Relaxed structures: AgI

Biaxial strain was applied to AgI in the (001) plane. Positive strain is tensile. The atoms and the rest of the lattice relaxed, so that the only stress is the imposed one.

AgI (P4/nmm), -1.5% biaxial strain in the (001) plane, relaxed in PBE+D3(BJ) (GPAW):
{"group": "P4/nmm", "origin": 2, "cell": {"a": 4.325, "c": 6.399}, "sites": [["Ag", "2a", 0.25, 0.75, 0], ["I", "2c", 0.25, 0.25, 0.6996]]}

AgI (P4/nmm), +1.5% biaxial strain in the (001) plane, relaxed in PBE+D3(BJ) (GPAW):
{"group": "P4/nmm", "origin": 2, "cell": {"a": 4.457, "c": 6.109}, "sites": [["Ag", "2a", 0.25, 0.75, 0], ["I", "2c", 0.25, 0.25, 0.6981]]}

AgI (P4/nmm), +3% biaxial strain in the (001) plane, relaxed in PBE+D3(BJ) (GPAW):
{"group": "P4/nmm", "origin": 2, "cell": {"a": 4.523, "c": 5.956}, "sites": [["Ag", "2a", 0.25, 0.75, 0], ["I", "2c", 0.25, 0.25, 0.6972]]}

AgI (P4/nmm), +3% biaxial strain in the (001) plane, other dimensions held, relaxed in PBE+D3(BJ) (GPAW):
{"group": "P4/nmm", "origin": 2, "cell": {"a": 4.523, "c": 6.257}, "sites": [["Ag", "2a", 0.25, 0.75, 0], ["I", "2c", 0.25, 0.25, 0.7082]]}
